Computed properties of CuAg2Sn (I4/mmm)

This crystal was derived from AuAg2In (Immm) by replacing Au by Cu, then replacing In by Sn.

How was it computed?
Our DFT code relaxed the cell in r2SCAN, with our DFT code's soft PAW datasets, plane waves to 500 eV, Gaussian smearing of 0.1 eV. A copy was also relaxed with the hybrid HSE06 (our DFT code), PBEsol (our DFT code) and the machine-learned potential PET-MAD-S 1.6.

Computing times, on virtual CPUs of a shared AMD EPYC server
Method | k-points | One run
r2SCAN (our DFT code) | 12×12×12 | 58 s on 1 CPU
r2SCAN (GPAW) | 12×12×12 | not given
PBEsol (our DFT code) | 12×12×12 | 28 s on 1 CPU
r2SCAN (our DFT code, second run) | 12×12×12 | 29 s on 1 CPU
TM (VASP) | 12×12×12 | not given
HSE06 (our DFT code) | 10×10×10 | 34 s on 8 CPUs
PET-MAD-S 1.6 | n/a | under 1 s on 1 CPU
One run is the wall time to compute the 4-atom cell from scratch, at fixed geometry with those k-points, plus any analysis of its bands, orbitals and charges, which differs between methods.

The Fermi velocity is from interpolated bands, which at times puts it 10 to 20% too low. HSE06 tends to make a metal's bands too wide and its moments too large, so a GGA is often nearer to measurement. The density of states is a broadened average over interpolated bands, and can be 20% or more from the value at the Fermi level itself.

Where are the atoms?
The crystal is tetragonal, I4/mmm (No. 139), with a = 4.044 Å, c = 8.477 Å. Its sites are Ag 4d (0, 1/2, 1/4); Sn 2b (0, 0, 1/2); Cu 2a (0, 0, 0).

What is known of its stability?
At 0 K, r2SCAN finds no imaginary vibration at the zone centre, though PET-MAD-S 1.6 finds almost no stiffness against one strain. In r2SCAN it is unstable against its elements.

What does the calculation predict?
Property | r2SCAN | HSE06 | PBEsol | PET-MAD-S 1.6
Formation energy (eV/atom) | 0.112 | 0.037 | 0.040 | 0.103
Volume per atom (Å³) | 17.33 | 17.61 | 16.82 | 17.34
Bulk modulus (GPa) | n/a | 86 | 107 | n/a
Density of states at E_F (states/eV per atom) | 0.26 | 0.24 | 0.28 | n/a
Shear modulus (GPa) | n/a | 14 | 19 | n/a
Highest phonon at Γ (cm⁻¹) | 153 | 149 | 162 | 157
Mean Fermi velocity (10⁵ m/s) | 10.7 | 11.2 | 10.1 | n/a

It has no band gap in r2SCAN. It has none in HSE06 either.